Relaxed structures: AlBN2

In AlBN2, every Al atom was replaced by In or Sb. Each began in the structure of AlBN2, and the atoms and the lattice relaxed within its symmetry.

InBN2 (P-4m2), relaxed in optB88-vdW (CP2K):
{"group": "P-4m2", "cell": {"a": 2.952, "c": 4.725}, "sites": [["B", "1c", 0.5, 0.5, 0.5], ["In", "1a", 0, 0, 0], ["N", "2g", 0, 0.5, 0.6708]]}

SbBN2 (P-4m2), unstable to distortion according to a learned potential, relaxed in PBEsol (Quantum ESPRESSO):
{"group": "P-4m2", "cell": {"a": 2.823, "c": 5.198}, "sites": [["B", "1c", 0.5, 0.5, 0.5], ["N", "2g", 0, 0.5, 0.6504], ["Sb", "1a", 0, 0, 0]]}
